Crystal record: Sn3GeP4 (C2/m)

Sn3GeP4 was built from SiP (R-3m) by replacing Si by Ge, then replacing 75% of the Ge by Sn in an ordered pattern.

Method
Structure relaxed by r2SCAN+D3(BJ) in the program VASP.

Computing times, on virtual CPUs of a shared Intel Xeon server
Method | k-points | One run
r2SCAN+D3(BJ) (VASP) | 5×5×5 | not given
r2SCAN+D3(BJ) (GPAW) | 5×5×5 | 13 min on 8 CPUs
One run is the wall time to compute the 16-atom cell from scratch, at fixed geometry with those k-points, plus any analysis of its bands, orbitals and charges, which differs between methods.

The formation energy's elemental references include orthorhombic P.

Properties
Method | Formation energy (eV/atom) | Volume per atom (Å³)
r2SCAN+D3(BJ) | 0.050 | 25.39

It has no band gap in r2SCAN+D3(BJ).

Stability
In r2SCAN+D3(BJ) it is unstable against its elements.

Structure
The crystal is monoclinic (C2/m). Its primitive cell in POSCAR format:
Sn3GeP4
1.0
3.8466 6.6621 -0.012
3.8463 -6.6619 0
0.0121 -4.4343 -7.9234
Sn Ge P
6 2 8
Direct
0.9405 0.061 0.8226
0.9405 0.5568 0.8226
0.4486 0.0571 0.8344
0.0595 0.9432 0.1774
0.0595 0.439 0.1774
0.5514 0.4429 0.1656
0.4423 0.5576 0.827
0.5577 0.9424 0.173
0.7573 0.2128 0.3089
0.7573 0.7357 0.3089
0.2768 0.2262 0.3243
0.2882 0.7386 0.311
0.2427 0.7643 0.6911
0.2427 0.2872 0.6911
0.7118 0.7614 0.689
0.7232 0.2738 0.6757